Monoclinic GaAl2In2BP6 from first principles

GaAl2In2BP6 was derived from GaAl4BP6 (Cm; itself made from AlP by substitution) by replacing 50% of the Al by In in an ordered pattern.

Structure relaxed by HSE06 in the program VASP. Relaxed separately: r2SCAN (VASP) and the machine-learned potential PET-MAD-S 1.6+D3(BJ).

Computing times, on virtual CPUs of a shared Intel Xeon server
Method | k-points | One run
HSE06 (VASP) | 3×2×3 | 5.2 min on 12 CPUs
r2SCAN (VASP) | 7×5×7 | 4 min on 8 CPUs
r2SCAN+rVV10 (VASP) | 7×5×7 | 7.4 min on 4 CPUs
M05 (VASP) | 4×3×4 | 24 min on 16 CPUs
PET-MAD-S 1.6+D3(BJ) | n/a | under 1 s on 1 CPU
One run is the wall time to compute the 12-atom cell from scratch, at fixed geometry with those k-points, plus any analysis of its bands, orbitals and charges, which differs between methods. Semilocal runs correct the energies, forces and stresses of HSE06 (VASP) for a coarse k-mesh, and a single run's time leaves them out.

The formation energy's elemental references include orthorhombic P. The HSE06 k-mesh is coarse, which can put its gap about 0.1 eV off.

The crystal is monoclinic (Cm). Its primitive cell in POSCAR format:
GaAl2In2BP6
1.0
3.8135 0 0
0 6.3293 -0.0024
-1.9067 -0.0134 10.0868
B Al In P Ga
1 2 2 6 1
Direct
0.1143 0.5017 0.2286
0.8908 0.994 0.7816
0.5605 0.0105 0.1211
0.4497 0.5003 0.8993
0.2173 0.9954 0.4346
0.8791 0.6284 0.7582
0.4484 0.1001 0.8969
0.2078 0.5973 0.4155
0.7838 0.1278 0.5677
0.5726 0.6217 0.1452
0.1063 0.1808 0.2125
0.7694 0.492 0.5388

Property | Method and value
Band gap (eV) | HSE06 gives 1.49, r2SCAN gives 0.97
Formation energy (eV/atom) | HSE06 gives −0.360, r2SCAN gives −0.387, PET-MAD-S 1.6+D3(BJ) gives −0.377
Volume per atom (Å³) | HSE06 gives 20.29, r2SCAN gives 20.35, PET-MAD-S 1.6+D3(BJ) gives 20.11
Bulk modulus (GPa) | PET-MAD-S 1.6+D3(BJ) gives 85

In HSE06 the gap is indirect; the valence edge is mainly P p. M05 typically makes a semiconductor's gap 0.8 eV too wide. The hybrid M05 in the program VASP disagrees on the band gap, giving 2.26 eV.

At 0 K, PET-MAD-S 1.6+D3(BJ) finds no imaginary vibration in a supercell of 48 atoms.